Relaxed structures from a DFT study of B on Al's site in MgAl2O4 (Fd-3m)

They can include metastable forms and reference structures, such as a clean host or a free molecule. Learned potentials proposed many of the starting structures, and made any amorphous part.

A periodic cell (Al23BMg12O48, charge +2), relaxed in DD-RSH-CAM:
84
Lattice="-8.0847 -4.0424 4.0424 -4.0424 4.0424 8.0847 -4.0424 8.0847 -4.0424" pbc="T T T"
Al -4.043 6.186 -2.098
Al -6.059 8.104 -2.003
O -5.909 6.184 -1.926
O -4.129 6.129 -0.162
O -9.911 4.095 -0.129
O -5.931 7.945 -0.093
Al -8.042 4.061 -0.039
Al -6.036 6.038 -0.025
O -3.918 1.923 0.129
Al -2.018 2.007 0.059
O -6.166 4.124 0.093
O -7.928 5.949 0.113
Mg -6.981 9.184 0.948
Mg -7.09 1.021 1.011
Mg -11.127 5.091 1.02
O -10.206 1.768 1.838
O -3.914 0.121 1.926
O -2.137 1.914 1.946
O -7.978 4.114 1.912
O -6.182 5.874 1.907
Al -4.045 2.021 2.037
Al -6.055 3.992 2.03
Al -8.067 5.954 1.989
O -8.234 -0.093 2.148
O -7.958 7.887 2.106
Al -10.11 8.089 2.062
Al -10.101 -0.015 2.241
O -5.953 2.113 2.158
O -4.17 3.929 2.157
O -12.223 4.006 2.206
O -9.938 6.207 2.164
Mg -5.038 6.984 2.914
Mg -5.028 -1.013 3.033
Mg -9.087 2.962 3.043
O -7.32 8.103 3.351
O -4.153 2.146 3.943
O -8.203 -1.871 3.95
O -10.006 -0.11 4.018
O -5.958 3.913 3.953
O -8.265 6.131 4.048
O -9.727 7.934 3.989
Al -8.04 -0.007 4.099
Al -6.04 2.012 4.073
Al -12.132 4.028 4.053
Al -4.053 4.063 4.054
Al -10.144 5.963 4.057
O -6.123 0.092 4.22
O -7.952 1.872 4.198
O -10.227 4.111 4.163
O -12.003 5.966 4.173
O -7.881 10.432 4.242
B -8.319 7.587 4.337
Mg -11.047 9.1 5.033
Mg -11.133 1.022 5.109
Mg -7.044 5.013 5.115
O -7.92 8.007 5.673
O -3.926 4.216 5.937
O -7.925 0.101 6.024
O -6.132 1.874 6.001
O -12.046 4.155 5.953
O -10.238 5.921 5.96
Al -8.07 2.025 6.103
Al -10.098 4.03 6.09
Al -12.136 6.083 6.076
O -9.988 2.142 6.199
O -8.187 3.915 6.203
O -5.946 6.227 6.178
O -14.045 6.254 6.19
O -12.198 7.99 6.151
Mg -9.108 -0.996 7.1
Mg -5.046 3.099 7.069
Mg -9.092 7.029 7.066
O -8.179 2.133 7.989
O -9.989 3.944 7.98
O -12.316 6.168 7.972
Al -10.104 2.052 8.09
Al -8.078 4.046 8.111
Al -14.22 6.36 8.06
O -10.23 0.151 8.197
O -12.045 1.957 8.195
O -6.179 4.187 8.216
O -10.222 1.958 9.976
Al -10.083 0.082 10.072
Al -12.122 2.047 10.107

A periodic cell (Al23BMg12O48), relaxed in DD-RSH-CAM:
84
Lattice="-8.0847 -4.0424 4.0424 -4.0424 4.0424 8.0847 -4.0424 8.0847 -4.0424" pbc="T T T"
Al -4.04 6.162 -2.1
O -5.937 6.211 -1.93
O -4.172 6.159 -0.152
O -9.935 3.96 -0.125
O -5.957 7.975 -0.116
Al -2.01 2.033 -0.012
Al -8.08 4.047 -0.016
Al -6.061 6.071 -0.023
O -3.927 1.916 0.106
O -6.17 4.174 0.121
O -7.955 5.923 0.051
Mg -7.087 1.002 0.997
Mg -11.11 5.021 0.99
Mg -7.084 9.105 1.017
O -3.927 0.13 1.899
O -2.142 1.931 1.898
O -7.979 4.212 1.938
O -6.193 5.974 1.906
Al -8.079 6.131 1.926
O -8.262 7.904 1.875
Al -2.024 0.034 2.019
O -10.26 1.863 1.982
Al -4.045 2.041 2.016
Al -6.073 4.073 2.026
O -5.959 2.159 2.121
O -4.161 3.949 2.125
O -8.138 -0.123 2.171
O -12.248 3.993 2.179
O -10.002 6.163 2.179
Mg -5.041 -0.993 3.027
Mg -9.088 3.013 3.019
Mg -5.053 7.089 3.04
O -8.187 -1.913 3.937
O -9.995 -0.12 3.901
O -4.16 2.157 3.911
O -5.952 3.947 3.926
Al -8.073 -0.006 4.041
Al -6.061 2.032 4.026
Al -4.028 4.056 4.036
Al -10.207 5.953 4.008
O -6.202 0.123 4.113
Al -12.162 4.02 4.052
O -10.22 4.127 4.148
O -8.242 6.31 4.092
O -9.856 7.926 4.086
O -7.966 1.909 4.166
O -12.028 5.947 4.159
O -5.918 8.275 4.214
O -7.894 10.254 4.213
B -8.613 7.556 4.597
Mg -11.112 1.017 5.026
Mg -7.04 5.056 5.084
Mg -11.11 9.13 5.074
O -8.116 8.061 5.771
O -6.154 1.899 5.95
O -12.005 4.138 5.932
O -3.911 4.169 5.935
O -10.229 5.919 5.935
Al -5.989 0.005 5.977
O -7.915 0.107 5.974
Al -8.061 2.017 6.064
Al -10.104 4.017 6.066
Al -12.137 6.058 6.082
O -12.215 7.963 6.141
Al -14.128 8.083 6.065
O -9.974 2.123 6.17
O -8.189 3.931 6.17
O -14.02 6.182 6.169
O -5.92 6.19 6.166
Mg -9.093 -1.007 7.063
Mg -5.024 3.043 7.075
Mg -9.168 7.017 7.142
O -8.177 2.137 7.964
O -9.98 3.928 7.962
O -12.19 6.227 7.969
Al -10.095 2.014 8.08
Al -8.074 4.048 8.082
Al -14.186 6.027 8.073
O -10.204 0.116 8.188
O -11.991 1.909 8.191
O -6.18 4.178 8.187
O -10.192 1.907 9.981
Al -14.044 4.044 10.031
Al -12.092 2.018 10.106

A periodic cell (Al23BMg12O48, charge -1, net moment 1 μB), relaxed in DD-RSH-CAM:
84
Lattice="-8.0847 -4.0424 4.0424 -4.0424 4.0424 8.0847 -4.0424 8.0847 -4.0424" pbc="T T T"
Al -4.034 6.12 -2.097
O -5.934 6.202 -1.931
O -9.911 3.978 -0.133
O -4.171 6.158 -0.14
O -5.956 7.966 -0.112
Al -2.025 2.028 -0.008
Al -8.059 4.049 -0.023
O -7.934 5.896 0.045
Al -6.059 6.063 -0.013
O -3.94 1.913 0.111
O -6.147 4.162 0.123
Mg -7.116 0.996 1
Mg -11.126 4.988 0.988
Mg -7.085 9.094 1.021
O -8.3 7.864 1.733
O -3.935 0.125 1.912
O -2.151 1.927 1.909
O -7.966 4.191 1.934
O -6.186 5.965 1.916
Al -2.022 0.023 2.027
O -10.246 1.881 1.998
Al -4.054 2.033 2.022
Al -6.072 4.061 2.027
Al -8.093 6.115 1.968
Al -10.047 8.064 1.973
O -5.964 2.147 2.13
O -4.161 3.942 2.135
O -8.15 -0.134 2.191
O -12.262 3.992 2.2
O -10.028 6.132 2.162
Mg -9.092 3.029 3.034
Mg -5.05 7.089 3.044
Mg -5.037 -0.995 3.075
O -8.209 -1.928 3.943
O -10.008 -0.128 3.914
O -4.162 2.156 3.92
O -5.957 3.942 3.936
Al -8.087 -0.008 4.045
Al -6.07 2.021 4.036
Al -4.035 4.051 4.044
Al -10.163 5.998 4.032
O -8.265 6.247 4.022
O -9.916 7.899 4.018
O -6.236 0.129 4.113
Al -12.15 4.029 4.054
O -7.979 1.919 4.179
O -10.224 4.132 4.164
O -12.024 5.942 4.171
O -7.859 10.379 4.237
B -8.446 7.719 4.363
Mg -11.118 1.015 5.034
Mg -7.075 5.069 5.064
Mg -11.088 9.104 5.054
O -8.081 8.088 5.771
O -12.006 4.137 5.939
O -3.913 4.171 5.937
O -7.945 0.11 5.972
O -6.164 1.896 5.957
O -10.23 5.912 5.953
Al -8.07 2.016 6.072
Al -10.109 4.024 6.07
Al -12.128 6.063 6.08
O -12.212 7.965 6.13
Al -14.121 8.088 6.07
O -9.983 2.122 6.18
O -8.194 3.929 6.181
O -14.021 6.185 6.174
O -5.935 6.183 6.166
Mg -9.087 -1.018 7.075
Mg -5.031 3.049 7.077
Mg -9.132 7.044 7.082
O -8.181 2.134 7.973
O -9.988 3.922 7.974
O -12.174 6.245 7.962
Al -10.096 2.015 8.091
Al -8.084 4.045 8.092
Al -14.171 6.044 8.087
O -10.207 0.115 8.194
O -11.993 1.903 8.196
O -6.193 4.174 8.195
O -13.885 4.27 8.279
O -10.195 1.912 9.991
Al -14.095 4.05 10.03
Al -12.103 2.023 10.113

A periodic cell (Al23BMg12O48, charge -2), relaxed in DD-RSH-CAM:
84
Lattice="-8.0847 -4.0424 4.0424 -4.0424 4.0424 8.0847 -4.0424 8.0847 -4.0424" pbc="T T T"
Al -4.005 6.043 -2.009
Al -6.022 8.048 -2.003
O -5.92 6.17 -1.892
Al -2.066 4.056 -1.847
O -9.899 4.011 -0.122
O -4.147 6.197 -0.086
O -5.972 7.941 -0.071
Al -1.995 1.963 0.032
Al -8.037 4.035 -0.014
Al -6.024 6.014 0.013
O -3.906 1.864 0.125
O -6.146 4.067 0.061
O -7.88 5.925 0.143
Mg -6.989 9.221 0.94
Mg -7.113 1.004 1.01
Mg -11.096 5.004 1.03
O -3.91 0.075 1.929
O -10.073 1.846 1.911
O -2.114 1.871 1.936
O -7.898 4.056 1.857
O -5.981 5.739 1.871
Al -4.015 1.971 2.023
Al -6.003 3.938 1.971
O -8.223 -0.151 2.133
O -5.927 2.072 2.13
O -4.102 3.85 2.122
O -9.904 6.223 2.077
Al -10.116 8.13 2.126
O -12.244 4.003 2.239
Al -7.958 5.932 2.179
O -8.3 8.823 2.356
B -7.47 7.901 2.905
Mg -5.09 7.018 2.983
Mg -5.014 -1.049 3.104
Mg -9.068 3.095 3.064
O -6.396 8.294 3.752
O -8.176 -1.939 3.933
O -4.152 2.128 3.907
O -5.915 3.883 3.921
O -8.318 5.657 3.949
O -10.243 7.862 3.897
O -9.938 -0.162 4.022
Al -4.032 4.027 4.034
Al -10.067 6.057 4.048
Al -8.06 -0.019 4.07
O -7.985 1.891 4.132
Al -6.073 2.008 4.059
Al -12.147 4.035 4.082
O -6.148 0.126 4.189
O -10.307 4.078 4.191
O -12.059 5.903 4.2
O -7.84 10.45 4.361
Mg -11.135 0.992 5.041
Mg -7.046 4.955 5.11
Mg -11.071 9.085 5.055
O -7.996 0.114 5.925
O -6.3 1.977 5.945
O -3.926 4.154 5.936
O -12.038 4.149 6.002
O -10.235 5.919 5.969
Al -8.126 2.016 6.064
Al -10.134 4.038 6.069
Al -12.124 6.074 6.069
O -14.008 6.28 6.143
Al -14.112 8.121 6.07
O -10.019 2.118 6.195
O -8.235 3.899 6.22
O -5.957 6.183 6.19
O -12.205 7.996 6.176
O -7.865 8.274 6.212
Mg -9.043 7.037 7.015
Mg -9.041 -1.011 7.095
Mg -4.971 2.875 7.054
O -12.266 6.152 7.949
O -8.219 2.117 7.995
O -10.009 3.914 7.996
Al -10.112 2.027 8.095
Al -8.075 4.005 8.103
Al -14.198 6.138 8.084
O -10.211 0.126 8.192
O -12.029 1.903 8.203
O -6.163 4.116 8.196
O -10.219 1.923 10.001
Al -12.135 2.001 10.114

A periodic cell (Al23BMg12O48, charge +1, net moment 1 μB), relaxed in DD-RSH-CAM:
84
Lattice="-8.0847 -4.0424 4.0424 -4.0424 4.0424 8.0847 -4.0424 8.0847 -4.0424" pbc="T T T"
Al -4.044 6.112 -1.974
O -5.921 6.191 -1.921
O -9.978 3.905 -0.099
O -4.162 6.149 -0.122
O -5.938 7.969 -0.124
Al -2.013 2.04 -0.011
Al -8.074 4.054 -0.001
Al -6.07 6.071 -0.004
O -3.923 1.915 0.106
O -6.173 4.179 0.127
O -7.967 5.925 0.055
Mg -7.053 0.992 1.011
Mg -11.101 5.058 1.005
Mg -7.073 9.101 1.008
O -3.917 0.125 1.897
O -10.276 1.871 1.949
O -2.13 1.923 1.895
O -7.983 4.215 1.939
O -6.197 5.98 1.912
Al -8.077 6.143 1.926
O -8.257 7.922 1.901
Al -2.02 0.025 2.013
Al -4.037 2.038 2.02
Al -6.069 4.071 2.034
O -5.951 2.16 2.122
O -12.228 3.939 2.139
O -4.159 3.947 2.13
O -8.142 -0.121 2.158
O -9.99 6.173 2.19
Mg -5.041 -0.989 3.018
Mg -9.089 3.012 3.018
Mg -5.047 7.088 3.042
O -8.191 -1.91 3.931
O -10 -0.113 3.889
O -4.156 2.154 3.914
O -5.951 3.945 3.933
Al -8.073 -0.003 4.036
Al -6.063 2.027 4.014
Al -4.025 4.054 4.029
Al -10.201 5.95 4.012
O -6.199 0.12 4.106
Al -12.151 4.024 4.06
O -10.221 4.125 4.148
O -12.022 5.943 4.149
O -8.257 6.322 4.12
O -9.855 7.962 4.085
O -7.97 1.906 4.157
O -5.945 8.281 4.207
O -7.913 10.278 4.172
B -8.633 7.564 4.602
Mg -11.097 1.003 5.052
Mg -7.053 5.06 5.072
Mg -11.13 9.131 5.089
O -8.118 8.128 5.753
O -6.162 1.892 5.938
O -12 4.145 5.935
O -3.906 4.165 5.938
O -10.228 5.93 5.934
Al -5.993 0.006 5.965
O -7.918 0.103 5.966
Al -8.07 2.009 6.058
Al -10.099 4.014 6.071
Al -12.12 6.059 6.068
Al -14.129 8.072 6.06
O -9.971 2.122 6.176
O -8.183 3.927 6.169
O -14.004 6.168 6.183
O -5.926 6.187 6.16
O -12.223 7.96 6.168
Mg -5.129 3.121 6.971
Mg -9.092 -1.004 7.06
Mg -9.167 7.02 7.153
O -8.174 2.135 7.963
O -9.973 3.924 7.964
O -12.171 6.219 7.984
Al -10.089 2.009 8.084
Al -8.076 4.045 8.082
Al -14.036 6.018 8.077
O -10.202 0.108 8.195
O -11.987 1.908 8.195
O -6.176 4.175 8.187
O -10.192 1.895 9.992
Al -14.038 4.033 10.034
Al -12.087 2.022 10.102

A periodic cell (Al23BMg12O48, charge +2, net moment 2 μB), relaxed in DD-RSH-CAM:
84
Lattice="-8.0847 -4.0424 4.0424 -4.0424 4.0424 8.0847 -4.0424 8.0847 -4.0424" pbc="T T T"
Al -4.054 6.083 -1.951
Al -6.056 8.089 -2.012
Al -2.048 4.02 -1.883
O -5.917 6.164 -1.891
O -9.991 3.939 -0.113
O -4.142 6.138 -0.109
O -5.91 7.957 -0.12
Al -2.023 2.017 0.046
Al -8.093 4.027 -0.016
Al -6.07 6.046 0.008
O -3.921 1.907 0.14
O -6.2 4.135 0.121
O -7.984 5.934 0.112
Mg -6.974 9.196 0.889
Mg -7.077 0.994 1.015
Mg -11.101 5.09 1.025
O -8.198 7.904 1.759
O -3.912 0.111 1.924
O -10.263 1.809 1.875
O -2.125 1.905 1.94
O -7.999 4.132 1.926
O -6.209 5.927 1.907
Al -4.048 2.02 2.032
Al -6.07 4.014 2.026
Al -8.074 5.982 1.994
O -8.26 -0.099 2.117
O -5.965 2.123 2.139
O -4.183 3.928 2.142
O -12.201 3.926 2.152
O -9.947 6.196 2.212
Mg -5.048 -1.018 3.007
Mg -9.109 2.964 3.033
Mg -5.163 7.11 3.027
O -8.203 -1.888 3.939
O -4.169 2.153 3.919
O -5.973 3.921 3.934
O -9.536 8.092 3.932
O -6.741 8.242 3.908
O -10.014 -0.111 3.983
Al -6.066 2.014 4.031
Al -4.064 4.071 4.03
O -8.141 6.268 4.02
Al -8.073 -0.009 4.068
Al -12.109 4.039 4.059
Al -10.076 6.008 4.069
O -6.175 0.091 4.159
O -7.976 1.872 4.177
O -10.194 4.139 4.167
O -11.967 5.985 4.158
O -7.975 10.371 4.219
B -8.076 7.715 4.393
Mg -11.028 9.079 5.036
Mg -11.128 1.016 5.122
Mg -7.056 5.023 5.088
O -8.004 8.087 5.848
O -6.16 1.89 5.941
O -3.945 4.195 5.929
O -10.207 5.948 5.945
O -7.915 0.101 6.012
O -12.033 4.159 5.952
Al -6.047 0.019 6.057
Al -8.082 2.019 6.086
Al -10.099 4.025 6.088
Al -12.121 6.069 6.057
O -9.978 2.135 6.197
O -8.18 3.918 6.197
O -14.046 6.211 6.165
O -5.971 6.202 6.185
O -12.216 7.966 6.169
Mg -5.16 3.15 6.968
Mg -9.098 -0.992 7.088
Mg -9.119 7.03 7.126
O -8.167 2.118 7.989
O -9.98 3.931 7.979
Al -14.177 6.081 8.042
O -12.298 6.116 7.965
Al -10.111 2.032 8.089
Al -8.081 4.035 8.11
O -10.239 0.134 8.194
O -12.057 1.955 8.184
O -6.175 4.175 8.219
O -10.238 1.925 9.983
Al -10.11 0.034 10.09
Al -12.138 2.041 10.092

A periodic cell (Al23BMg12O48, charge +3, atomic moments summing to 0.9 μB), relaxed in r2SCAN:
84
Lattice="-8.0847 -4.0424 4.0424 -4.0424 4.0424 8.0847 -4.0424 8.0847 -4.0424" pbc="T T T"
Al -4.062 6.068 -2.037
Al -6.059 8.079 -2.027
O -5.921 6.148 -1.925
O -9.946 4.064 -0.099
O -4.115 6.108 -0.144
O -5.901 7.937 -0.117
Al -8.044 4.069 -0.013
Al -6.048 6.045 -0.008
O -3.912 1.927 0.123
Al -2.013 2.003 0.055
O -6.166 4.144 0.122
O -7.946 5.978 0.141
Mg -6.936 9.195 0.897
Mg -7.061 1.009 1.021
Mg -11.111 5.131 1.031
O -10.21 1.757 1.803
O -3.91 0.107 1.922
O -2.117 1.9 1.945
O -7.982 4.124 1.934
O -6.192 5.927 1.944
Al -4.037 2.016 2.037
Al -6.054 3.999 2.05
Al -8.066 5.973 2.02
O -8.225 -0.089 2.135
O -12.191 3.919 2.113
O -8.031 8.008 2.102
Al -10.083 -0.027 2.23
O -5.948 2.114 2.153
O -4.162 3.94 2.159
O -9.929 6.221 2.175
Mg -4.923 6.939 2.896
Mg -5.028 -1.004 3.033
Mg -9.088 2.948 3.029
O -7.469 8.325 3.405
O -8.201 -1.885 3.937
O -4.144 2.139 3.946
O -10.002 -0.111 4.012
O -5.956 3.919 3.963
Al -12.106 4.014 4.029
O -8.224 6.212 4.035
O -9.813 7.947 4.024
Al -8.043 -0.008 4.091
Al -6.042 2.009 4.062
Al -4.04 4.048 4.059
O -10.205 4.114 4.135
O -12.016 5.949 4.142
Al -10.157 5.976 4.051
O -6.126 0.088 4.208
O -7.958 1.876 4.183
O -7.904 10.319 4.19
B -8.404 7.649 4.382
Mg -11.103 9.099 5.048
Mg -11.112 1.001 5.117
Mg -7.052 5.021 5.093
O -7.974 8.08 5.723
O -12.02 4.157 5.939
O -10.218 5.94 5.949
O -7.94 0.097 6.015
O -6.144 1.875 5.995
O -3.913 4.193 5.959
Al -6.085 0.015 6.095
Al -8.082 2.024 6.09
Al -10.083 4.033 6.081
Al -12.12 6.069 6.07
O -9.997 2.139 6.192
O -8.182 3.925 6.186
O -14.037 6.215 6.21
O -5.962 6.227 6.154
O -12.21 7.976 6.175
Mg -5.098 3.115 7.007
Mg -9.111 -0.996 7.087
Mg -9.11 7.035 7.105
O -8.178 2.13 7.985
O -9.986 3.947 7.978
O -12.275 6.157 7.989
Al -10.087 2.042 8.098
Al -8.08 4.046 8.103
Al -14.135 6.318 8.069
O -10.213 0.128 8.203
O -12.018 1.936 8.216
O -6.165 4.167 8.2
O -10.206 1.952 9.995
Al -10.081 0.072 10.083
Al -12.108 2.042 10.111

A periodic cell (Al23BMg12O48, charge -2), relaxed in r2SCAN:
84
Lattice="-8.0847 -4.0424 4.0424 -4.0424 4.0424 8.0847 -4.0424 8.0847 -4.0424" pbc="T T T"
Al -4.005 6.044 -2.012
Al -6.021 8.045 -2.007
Al -2.07 4.052 -1.884
O -5.927 6.167 -1.894
O -9.898 4.024 -0.117
O -4.134 6.187 -0.088
O -5.975 7.94 -0.066
Al -1.995 1.965 0.024
Al -8.034 4.04 -0.013
Al -6.017 6.013 0.013
O -3.912 1.867 0.118
O -6.135 4.067 0.056
O -7.883 5.94 0.151
Mg -7.114 1.005 1.011
Mg -11.092 5.009 1.039
Mg -7 9.195 0.955
O -3.912 0.065 1.929
O -10.073 1.857 1.917
O -2.11 1.87 1.936
O -7.898 4.05 1.859
O -5.977 5.752 1.876
Al -4.017 1.966 2.024
Al -6.004 3.939 1.97
O -8.22 -0.147 2.122
O -5.931 2.063 2.127
O -4.096 3.85 2.119
O -9.898 6.223 2.076
Al -10.106 8.139 2.126
O -12.238 4.009 2.238
Al -7.95 5.945 2.175
O -8.311 8.836 2.374
B -7.475 7.886 2.928
Mg -5.097 7.024 3.006
Mg -5.017 -1.053 3.103
Mg -9.071 3.103 3.064
O -6.394 8.286 3.798
O -8.17 -1.945 3.937
O -4.152 2.116 3.914
O -5.921 3.89 3.918
O -10.211 7.875 3.91
O -9.948 -0.16 4.011
Al -4.032 4.022 4.032
O -8.3 5.685 3.961
Al -8.058 -0.024 4.063
O -7.995 1.89 4.123
Al -6.076 2.007 4.056
Al -12.148 4.033 4.087
Al -10.068 6.065 4.053
O -6.143 0.116 4.188
O -10.299 4.08 4.188
O -12.056 5.914 4.192
O -7.844 10.454 4.354
Mg -11.131 0.987 5.04
Mg -7.034 4.951 5.117
Mg -11.064 9.093 5.053
O -7.999 0.106 5.932
O -6.303 1.993 5.94
O -3.933 4.145 5.941
O -12.048 4.147 6.008
O -10.235 5.923 5.977
Al -8.133 2.011 6.058
Al -10.137 4.039 6.072
Al -12.125 6.077 6.069
O -14.013 6.266 6.148
Al -14.114 8.119 6.073
O -10.028 2.113 6.189
O -8.238 3.903 6.214
O -5.958 6.175 6.178
O -12.201 8.003 6.173
O -7.881 8.265 6.166
Mg -4.98 2.873 7.05
Mg -9.037 7.034 7
Mg -9.051 -1.016 7.092
O -8.217 2.108 7.995
O -10.013 3.919 8
O -12.262 6.151 7.955
Al -10.115 2.024 8.096
Al -8.078 4.003 8.099
Al -14.194 6.142 8.092
O -10.21 0.117 8.19
O -12.034 1.906 8.199
O -6.158 4.108 8.181
O -10.216 1.928 10.005
Al -12.134 1.997 10.113

A periodic cell (Al23BMg12O48, charge -1, atomic moments summing to 0.6 μB), relaxed in r2SCAN:
84
Lattice="-8.0847 -4.0424 4.0424 -4.0424 4.0424 8.0847 -4.0424 8.0847 -4.0424" pbc="T T T"
Al -2.079 4.055 -1.985
Al -4.04 6.009 -1.98
Al -6.058 8.071 -2.027
O -5.95 6.164 -1.914
O -3.845 4.242 -1.767
O -9.997 3.958 -0.114
O -5.985 7.968 -0.12
Al -2.012 2.024 0.004
Al -8.067 4.059 -0.008
Al -6.072 6.061 0.016
O -4.191 6.223 -0.05
O -3.927 1.894 0.114
O -6.167 4.152 0.1
O -7.967 5.979 0.135
Mg -7.077 1.023 1.01
Mg -11.119 5.057 1.021
Mg -7.05 9.115 1.003
O -3.929 0.096 1.91
O -10.184 1.95 1.886
O -2.113 1.905 1.917
O -7.961 4.091 1.853
O -6.181 5.937 1.936
Al -4.029 2.01 2.018
Al -6.067 4.027 2.01
O -8.218 -0.104 2.101
O -5.936 2.118 2.132
O -12.243 3.896 2.102
O -4.148 3.923 2.124
Al -8.085 6.016 2.093
O -9.967 6.203 2.053
Al -10.147 8.085 2.095
O -8.102 8.066 2.304
Mg -5.055 -1.015 3.044
Mg -5.08 7.069 3.043
Mg -9.09 3.093 3.056
B -7.748 8.424 3.732
O -8.18 -1.921 3.914
O -4.143 2.127 3.932
O -5.936 3.918 3.933
O -8.293 5.825 3.864
O -10.337 7.874 3.866
O -9.938 -0.123 3.971
Al -8.075 0.008 4.031
Al -4.04 4.04 4.034
Al -10.082 6.086 4.047
O -7.965 1.931 4.135
Al -6.059 2.016 4.052
Al -12.154 4.035 4.061
O -6.262 8.251 4.077
O -7.925 9.913 4.075
O -6.15 0.122 4.169
O -10.294 4.109 4.169
O -12.078 5.892 4.158
Mg -11.133 0.994 5.004
Mg -7.086 5.037 5.055
Mg -11.115 9.09 5.05
O -8.017 0.129 5.897
O -6.181 1.913 5.966
O -12.048 4.157 5.998
O -3.935 4.153 5.951
O -10.237 5.941 5.96
Al -12.132 6.065 6.048
Al -8.104 2.018 6.056
Al -10.132 4.036 6.056
O -10.02 2.121 6.168
O -8.207 3.919 6.184
O -14.039 6.2 6.174
O -5.964 6.179 6.164
O -12.245 7.995 6.186
Mg -9.053 -0.991 7.084
Mg -5.046 3.017 7.073
Mg -9.094 7.063 7.055
O -8.21 2.134 7.978
O -10.009 3.935 7.978
O -12.226 6.181 7.961
Al -10.113 2.029 8.075
Al -8.092 4.035 8.082
Al -14.096 6.124 8.099
O -10.217 0.118 8.192
O -12.03 1.911 8.196
O -6.165 4.142 8.187
O -10.225 1.92 9.99
Al -10.103 0.013 10.102
Al -12.141 2.028 10.101
